Relaxed structures: Ge2V2O5

In Ge2V2O5, every V atom was replaced by Mn, Fe, Ni or As. Each began in the structure of Ge2V2O5, and the atoms and the lattice relaxed within its symmetry.

Ge2As2O5 (P-3m1), unstable to distortion according to a learned potential, relaxed in rev-vdW-DF2 (VASP):
{"group": "P-3m1", "cell": {"a": 3.27, "c": 12.819}, "sites": [["As", "2c", 0, 0, 0.3345], ["Ge", "2d", "1/3", "2/3", 0.8886], ["O", "1a", 0, 0, 0], ["O", "2d", "1/3", "2/3", 0.2155], ["O", "2d", "1/3", "2/3", 0.5987]]}

Ge2As2O5 (P-3m1), held on the lattice of Ge2V2O5, relaxed in rev-vdW-DF2 (VASP):
{"group": "P-3m1", "cell": {"a": 2.882, "c": 14.984}, "sites": [["As", "2c", 0, 0, 0.3488], ["Ge", "2d", "1/3", "2/3", 0.8952], ["O", "1a", 0, 0, 0], ["O", "2d", "1/3", "2/3", 0.2702], ["O", "2d", "1/3", "2/3", 0.5779]]}
